Relaxed structures: TaNb2N3

Biaxial strain was applied to TaNb2N3 in the (0001) plane. Positive strain is tensile. The atoms and the rest of the lattice relaxed, so that the only stress is the imposed one.

TaNb2N3 (P-6m2), +0.75% biaxial strain in the (0001) plane, relaxed in PBEsol (VASP):
{"group": "P-6m2", "cell": {"a": 2.953, "c": 8.564}, "sites": [["N", "1c", "1/3", "2/3", 0], ["N", "2h", "1/3", "2/3", 0.3341], ["Nb", "2i", "2/3", "1/3", 0.1664], ["Ta", "1f", "2/3", "1/3", 0.5]]}

TaNb2N3 (P-6m2), +1.5% biaxial strain in the (0001) plane, relaxed in PBEsol (VASP):
{"group": "P-6m2", "cell": {"a": 2.975, "c": 8.542}, "sites": [["N", "1c", "1/3", "2/3", 0], ["N", "2h", "1/3", "2/3", 0.3341], ["Nb", "2i", "2/3", "1/3", 0.1664], ["Ta", "1f", "2/3", "1/3", 0.5]]}

TaNb2N3 (P-6m2), +2.25% biaxial strain in the (0001) plane, relaxed in PBEsol (VASP):
{"group": "P-6m2", "cell": {"a": 2.997, "c": 8.521}, "sites": [["N", "1c", "1/3", "2/3", 0], ["N", "2h", "1/3", "2/3", 0.3342], ["Nb", "2i", "2/3", "1/3", 0.1663], ["Ta", "1f", "2/3", "1/3", 0.5]]}

TaNb2N3 (P-6m2), +2.25% biaxial strain in the (0001) plane, other dimensions held, relaxed in PBEsol (VASP):
{"group": "P-6m2", "cell": {"a": 2.997, "c": 8.587}, "sites": [["N", "1c", "1/3", "2/3", 0], ["N", "2h", "1/3", "2/3", 0.3342], ["Nb", "2i", "2/3", "1/3", 0.1664], ["Ta", "1f", "2/3", "1/3", 0.5]]}
